Relaxed structures: KrF2

Hydrostatic pressure was applied to KrF2. The atoms and the lattice relaxed at each pressure.

KrF2 (I4/mmm), relaxed in LDA (GPAW):
{"group": "I4/mmm", "cell": {"a": 3.916, "c": 6.321}, "sites": [["F", "4e", 0, 0, 0.3012], ["Kr", "2a", 0, 0, 0]]}

KrF2 (I4/mmm), at 6 GPa, relaxed in HSE06+D3 (VASP):
{"group": "I4/mmm", "cell": {"a": 3.796, "c": 6.326}, "sites": [["F", "4e", 0, 0, 0.2953], ["Kr", "2a", 0, 0, 0]]}

KrF2 (I4/mmm), at 6 GPa, relaxed in rVV10 (our DFT code):
{"group": "I4/mmm", "cell": {"a": 3.758, "c": 6.376}, "sites": [["F", "4e", 0, 0, 0.3035], ["Kr", "2a", 0, 0, 0]]}

KrF2 (I4/mmm), at 6 GPa, relaxed in r2SCAN+D3(BJ) (our DFT code):
{"group": "I4/mmm", "cell": {"a": 3.743, "c": 6.317}, "sites": [["F", "4e", 0, 0, 0.2991], ["Kr", "2a", 0, 0, 0]]}

KrF2 (I4/mmm), at 6 GPa, relaxed in r2SCAN+rVV10 (VASP):
{"group": "I4/mmm", "cell": {"a": 3.707, "c": 6.321}, "sites": [["F", "4e", 0, 0, 0.3006], ["Kr", "2a", 0, 0, 0]]}

KrF2 (I4/mmm), at 8 GPa, relaxed in HSE06+D3 (VASP):
{"group": "I4/mmm", "cell": {"a": 3.726, "c": 6.29}, "sites": [["F", "4e", 0, 0, 0.2965], ["Kr", "2a", 0, 0, 0]]}

KrF2 (I4/mmm), at 8 GPa, relaxed in rVV10 (our DFT code):
{"group": "I4/mmm", "cell": {"a": 3.7, "c": 6.347}, "sites": [["F", "4e", 0, 0, 0.3042], ["Kr", "2a", 0, 0, 0]]}

KrF2 (I4/mmm), at 8 GPa, relaxed in r2SCAN+D3(BJ) (our DFT code):
{"group": "I4/mmm", "cell": {"a": 3.683, "c": 6.286}, "sites": [["F", "4e", 0, 0, 0.3], ["Kr", "2a", 0, 0, 0]]}

KrF2 (I4/mmm), at 8 GPa, relaxed in LDA (GPAW):
{"group": "I4/mmm", "cell": {"a": 3.594, "c": 6.201}, "sites": [["F", "4e", 0, 0, 0.3049], ["Kr", "2a", 0, 0, 0]]}

KrF2 (I4/mmm), at 8 GPa, relaxed in r2SCAN+rVV10 (VASP):
{"group": "I4/mmm", "cell": {"a": 3.652, "c": 6.293}, "sites": [["F", "4e", 0, 0, 0.3014], ["Kr", "2a", 0, 0, 0]]}
